Relaxed structures: Au2SnBi

Films of Au2SnBi with (100) faces were cut to different thicknesses. Each has the bulk's composition, and bare surfaces. Indices refer to the conventional cell of the ordered crystal (Pmmn). On the hexagonal axes of the simpler crystal in which Sn and Bi aren't told apart, (100) is of the type {11-20}. The in-plane lattice was held at the bulk's, and all atoms relaxed.

The (100) surface of Au2SnBi (Pmmn), 4.4 Å film, relaxed in r2SCAN:
8
Lattice="5.5966 0 0 0 7.8978 0 0 0 15.1917" pbc="T T F"
Sn 0 0.417 6.136
Bi 2.798 3.713 6.631
Au 1.407 6.195 7.04
Au 4.189 6.195 7.04
Au 1.391 1.703 8.151
Au 4.206 1.703 8.151
Bi 0 4.185 8.561
Sn 2.798 7.481 9.055

The (100) surface of Au2SnBi (Pmmn), 4.4 Å film, relaxed in PBEsol:
8
Lattice="5.5401 0 0 0 7.846 0 0 0 15.1917" pbc="T T F"
Sn 0 0.441 6.144
Bi 2.77 3.672 6.627
Au 1.392 6.15 7.016
Au 4.148 6.15 7.016
Au 1.378 1.696 8.175
Au 4.162 1.696 8.175
Bi 0 4.174 8.564
Sn 2.77 7.405 9.048

The (100) surface of Au2SnBi (Pmmn), 6.6 Å film, relaxed in r2SCAN:
12
Lattice="5.5966 0 0 0 7.8978 0 0 0 17.3834" pbc="T T F"
Bi 2.798 3.379 6.434
Sn 0 0.627 6.601
Au 1.402 6.015 6.675
Au 4.194 6.015 6.675
Au 1.416 1.911 8.692
Au 4.181 1.911 8.692
Bi 0 4.427 8.692
Sn 2.798 7.388 8.692
Au 1.402 6.015 10.709
Au 4.194 6.015 10.709
Sn 0 0.627 10.783
Bi 2.798 3.379 10.949

The (100) surface of Au2SnBi (Pmmn), 6.6 Å film, relaxed in PBEsol:
12
Lattice="5.5401 0 0 0 7.846 0 0 0 17.3834" pbc="T T F"
Bi 2.77 3.349 6.453
Sn 0 0.627 6.605
Au 1.389 5.971 6.66
Au 4.151 5.971 6.66
Au 1.4 1.908 8.692
Au 4.14 1.908 8.692
Bi 0 4.423 8.692
Sn 2.77 7.323 8.692
Au 1.389 5.971 10.723
Au 4.151 5.971 10.723
Sn 0 0.627 10.778
Bi 2.77 3.349 10.931

The (100) surface of Au2SnBi (Pmmn), 8.8 Å film, relaxed in r2SCAN:
16
Lattice="5.5966 0 0 0 7.8978 0 0 0 19.575" pbc="T T F"
Sn 0 0.521 6.487
Bi 2.798 3.405 6.531
Au 1.419 6.043 6.739
Au 4.178 6.043 6.739
Au 1.395 1.864 8.63
Au 4.202 1.864 8.63
Bi 0 4.461 8.695
Sn 2.798 7.346 8.792
Sn 0 0.552 10.783
Bi 2.798 3.437 10.88
Au 1.404 6.034 10.945
Au 4.193 6.034 10.945
Au 1.38 1.854 12.836
Au 4.217 1.854 12.836
Bi 0 4.492 13.044
Sn 2.798 7.377 13.088

The (100) surface of Au2SnBi (Pmmn), 8.8 Å film, relaxed in PBEsol:
16
Lattice="5.5401 0 0 0 7.846 0 0 0 19.575" pbc="T T F"
Sn 0 0.534 6.512
Bi 2.77 3.378 6.543
Au 1.4 5.99 6.726
Au 4.14 5.99 6.726
Au 1.382 1.859 8.642
Au 4.158 1.859 8.642
Bi 0 4.453 8.719
Sn 2.77 7.279 8.786
Sn 0 0.567 10.789
Bi 2.77 3.393 10.856
Au 1.388 5.987 10.933
Au 4.152 5.987 10.933
Au 1.37 1.856 12.849
Au 4.17 1.856 12.849
Bi 0 4.468 13.032
Sn 2.77 7.312 13.063

The (100) surface of Au2SnBi (Pmmn), 11.0 Å film, relaxed in r2SCAN:
20
Lattice="5.5966 0 0 0 7.8978 0 0 0 21.7667" pbc="T T F"
Sn 0 0.601 6.495
Bi 2.798 3.436 6.495
Au 1.406 6.075 6.73
Au 4.191 6.075 6.73
Au 1.398 1.853 8.65
Au 4.199 1.853 8.65
Bi 0 4.43 8.669
Sn 2.798 7.363 8.766
Sn 0 0.628 10.883
Bi 2.798 3.305 10.883
Au 1.4 5.998 10.883
Au 4.197 5.998 10.883
Sn 2.798 7.363 13.001
Au 1.398 1.853 13.117
Au 4.199 1.853 13.117
Bi 0 4.43 13.097
Au 1.406 6.075 15.037
Au 4.191 6.075 15.037
Sn 0 0.601 15.272
Bi 2.798 3.436 15.272

The (100) surface of Au2SnBi (Pmmn), 11.0 Å film, relaxed in PBEsol:
20
Lattice="5.5401 0 0 0 7.846 0 0 0 21.7667" pbc="T T F"
Sn 0 0.605 6.518
Bi 2.77 3.396 6.52
Au 1.391 6.021 6.724
Au 4.149 6.021 6.724
Au 1.384 1.852 8.667
Au 4.156 1.852 8.667
Bi 0 4.424 8.696
Sn 2.77 7.3 8.769
Sn 0 0.632 10.883
Bi 2.77 3.289 10.883
Au 1.386 5.96 10.883
Au 4.154 5.96 10.883
Sn 2.77 7.3 12.998
Au 1.384 1.852 13.099
Au 4.156 1.852 13.099
Bi 0 4.424 13.071
Au 1.391 6.021 15.042
Au 4.149 6.021 15.042
Sn 0 0.605 15.248
Bi 2.77 3.396 15.247
